Li11Gd2Pb5 (P-3m1)

The starting structure is that of Li13Sn5 (P-3m1), with the Li on one of its sites replaced by Gd, and Sn replaced by Pb.

Method
VASP relaxed the atoms and the lattice in PBE+U, with PBE PAW potentials (Li_sv, Gd, Pb_d), a 520 eV cutoff, Gaussian smearing of 0.1 eV, U = 6 eV on Gd f and 6×6×2 k-points along the computed cell's own vectors. The spins are collinear and spin–orbit coupling is left out, so no moment has an orbital part. An atom's moment is the part within a sphere round it, so the atoms' moments needn't add up to the cell's. In a test, a search of spin orders like the one below ended with antiparallel spins for three in four known antiferromagnets, and with parallel ones for seven in eight ferromagnets.

Computing times, on virtual CPUs of a shared Intel Xeon server
Method | k-points | Work | Runs | Total CPU time
PBE+U (VASP) | 6×6×2 | 1 cell of 18 atoms, relaxed | 4 | 7 h
A total includes any relaxation, mostly from another method's geometry, and further runs for band edges, spin states, other properties or references, whose cells and meshes can differ.

A machine-learned potential finds that the relaxed structure, once disturbed, distorts and gains about 13 meV per atom or more. The PBE+U formation energy is against the pure elements, each relaxed by the same method, and has no fitted corrections. In a test on known compounds, such values lay typically 0.05 eV per atom from measured enthalpies, and over 0.18 in one case of ten. It doesn't show whether the crystal is stable against other compounds.

Structure
The crystal is trigonal (P-3m1). Its 18-atom cell in POSCAR format:
Li11Gd2Pb5
1.0
4.9892 0 0
-2.4946 4.3208 0
0 0 18.4105
Li Gd Pb
11 2 5
Direct
0 0 0.5
0 0 0.658
0 0 0.342
0 0 0.825
0 0 0.175
0.3333 0.6667 0.4464
0.6667 0.3333 0.5536
0.3333 0.6667 0.2962
0.6667 0.3333 0.7038
0.3333 0.6667 0.1471
0.6667 0.3333 0.8529
0.3333 0.6667 0.9372
0.6667 0.3333 0.0628
0 0 0
0.3333 0.6667 0.7698
0.6667 0.3333 0.2302
0.3333 0.6667 0.6003
0.6667 0.3333 0.3997

Spin moments in μB, in the same order of atoms:
PBE+U: 0.00 0.00 0.00 0.00 0.00 0.00 0.00 0.00 0.00 0.00 0.00 6.99 6.99 −0.05 −0.01 −0.01 0.00 0.00

Results
Property | Method and value
Net spin moment of the 18-atom cell | PBE+U gives 14.76 μB
Formation energy | PBE+U gives −0.290 eV/atom
Volume | PBE+U gives 22.05 Å³ per atom

In PBE+U the state given has parallel spins, and no gap or one of under 0.1 eV. Its spins started with sizes of 7 μB on Gd. The crystal was first relaxed from a start with parallel spins, and one other pattern of signs was then tried at that geometry. The first state is the one given. The other had antiparallel spins that cancel, and lay 1 meV per atom of Gd above it. So small a difference leaves the true order open. The relaxation kept the symmetry of the atoms and their starting spins. Any distortions of under 0.02 Å were then averaged out.